Relaxed structures: V2Pt9Ag

One point defect at a time was put into V2Pt9Ag: Pt vacancy (site 2 of 4); Pt vacancy (site 3 of 4); Ag-on-Pt antisite (site 3 of 4). The perfect cell has 24 atoms. Its lattice was held, and the atoms relaxed.

V2Pt9Ag (P4/mmm), spin-polarized, relaxed in r2SCAN:
{"group": "P4/mmm", "cell": {"a": 3.908, "c": 11.814}, "sites": [["Ag", "1a", 0, 0, 0], ["Pt", "1c", 0.5, 0.5, 0], ["Pt", "2e", 0, 0.5, 0.5], ["Pt", "2h", 0.5, 0.5, 0.3377], ["Pt", "4i", 0, 0.5, 0.1761], ["V", "2g", 0, 0, 0.3281]]}

V2Pt9Ag (P4/mmm), spin-polarized, relaxed in PBEsol:
{"group": "P4/mmm", "cell": {"a": 3.893, "c": 11.648}, "sites": [["Ag", "1a", 0, 0, 0], ["Pt", "1c", 0.5, 0.5, 0], ["Pt", "2e", 0, 0.5, 0.5], ["Pt", "2h", 0.5, 0.5, 0.3382], ["Pt", "4i", 0, 0.5, 0.1769], ["V", "2g", 0, 0, 0.3274]]}

A neutral Pt vacancy (site 2 of 4) in V2Pt9Ag (P4/mmm), 24-atom cell, spin-polarized, relaxed in r2SCAN:
{"group": "Fmmm", "cell": {"a": 7.816, "b": 7.816, "c": 23.628}, "sites": [["Ag", "8d", 0.25, 0, 0.25], ["Pt", "4b", 0, 0, 0.5], ["Pt", "8c", 0, 0.25, 0.25], ["Pt", "8e", 0.25, 0.25, 0], ["Pt", "8i", 0, 0, 0.1605], ["Pt", "8i", 0, 0, 0.3383], ["Pt", "16j", 0.25, 0.25, 0.1604], ["Pt", "16m", 0, 0.2438, 0.0788], ["V", "16n", 0.2493, 0, 0.0846]]}

A neutral Pt vacancy (site 2 of 4) in V2Pt9Ag (P4/mmm), 24-atom cell, spin-polarized, relaxed in PBEsol:
{"group": "Fmmm", "cell": {"a": 7.786, "b": 7.786, "c": 23.296}, "sites": [["Ag", "8d", 0.25, 0, 0.25], ["Pt", "4b", 0, 0, 0.5], ["Pt", "8c", 0, 0.25, 0.25], ["Pt", "8e", 0.25, 0.25, 0], ["Pt", "8i", 0, 0, 0.1608], ["Pt", "8i", 0, 0, 0.3403], ["Pt", "16j", 0.25, 0.25, 0.1598], ["Pt", "16m", 0, 0.2388, 0.0785], ["V", "16n", 0.2479, 0, 0.0847]]}

A neutral Pt vacancy (site 3 of 4) in V2Pt9Ag (P4/mmm), 24-atom cell, spin-polarized, relaxed in r2SCAN:
{"group": "I4mm", "cell": {"a": 5.527, "c": 23.628}, "sites": [["Ag", "4b", 0, 0.5, 0.0019], ["Pt", "2a", 0, 0, 0.0018], ["Pt", "2a", 0, 0, 0.3288], ["Pt", "2a", 0, 0, 0.4987], ["Pt", "2a", 0, 0, 0.6685], ["Pt", "2a", 0, 0, 0.8308], ["Pt", "8c", 0.244, 0.244, 0.0917], ["Pt", "8c", 0.2463, 0.2463, 0.2462], ["Pt", "8c", 0.25, 0.25, 0.9116], ["V", "4b", 0, 0.5, 0.1651], ["V", "4b", 0, 0.5, 0.3353]]}

A neutral Pt vacancy (site 3 of 4) in V2Pt9Ag (P4/mmm), 24-atom cell, spin-polarized, relaxed in PBEsol:
{"group": "I4mm", "cell": {"a": 5.506, "c": 23.296}, "sites": [["Ag", "4b", 0, 0.5, 0.0016], ["Pt", "2a", 0, 0, 0.0018], ["Pt", "2a", 0, 0, 0.3287], ["Pt", "2a", 0, 0, 0.4996], ["Pt", "2a", 0, 0, 0.6686], ["Pt", "2a", 0, 0, 0.8306], ["Pt", "8c", 0.2433, 0.2433, 0.0922], ["Pt", "8c", 0.2466, 0.2466, 0.2467], ["Pt", "8c", 0.25, 0.25, 0.411], ["V", "4b", 0, 0.5, 0.1643], ["V", "4b", 0, 0.5, 0.3351]]}

A neutral Ag-on-Pt antisite (site 3 of 4) in V2Pt9Ag (P4/mmm), 24-atom cell, spin-polarized, relaxed in r2SCAN:
{"group": "I4mm", "cell": {"a": 5.527, "c": 23.628}, "sites": [["Ag", "2a", 0, 0, 0.1694], ["Ag", "4b", 0, 0.5, 0.4998], ["Pt", "2a", 0, 0, 0.331], ["Pt", "2a", 0, 0, 0.4984], ["Pt", "2a", 0, 0, 0.6689], ["Pt", "2a", 0, 0, 0.8328], ["Pt", "2a", 0, 0, 0], ["Pt", "8c", 0.2484, 0.2484, 0.7508], ["Pt", "8c", 0.2497, 0.2497, 0.412], ["Pt", "8c", 0.2499, 0.2499, 0.5874], ["V", "4b", 0, 0.5, 0.1637], ["V", "4b", 0, 0.5, 0.3358]]}

A neutral Ag-on-Pt antisite (site 3 of 4) in V2Pt9Ag (P4/mmm), 24-atom cell, spin-polarized, relaxed in PBEsol:
{"group": "I4mm", "cell": {"a": 5.506, "c": 23.296}, "sites": [["Ag", "2a", 0, 0, 0.1697], ["Ag", "4b", 0, 0.5, 0.4998], ["Pt", "2a", 0, 0, 0], ["Pt", "2a", 0, 0, 0.3309], ["Pt", "2a", 0, 0, 0.4988], ["Pt", "2a", 0, 0, 0.6689], ["Pt", "2a", 0, 0, 0.8325], ["Pt", "8c", 0.2483, 0.2483, 0.7507], ["Pt", "8c", 0.2498, 0.2498, 0.4116], ["Pt", "8c", 0.25, 0.25, 0.088], ["V", "4b", 0, 0.5, 0.1634], ["V", "4b", 0, 0.5, 0.336]]}
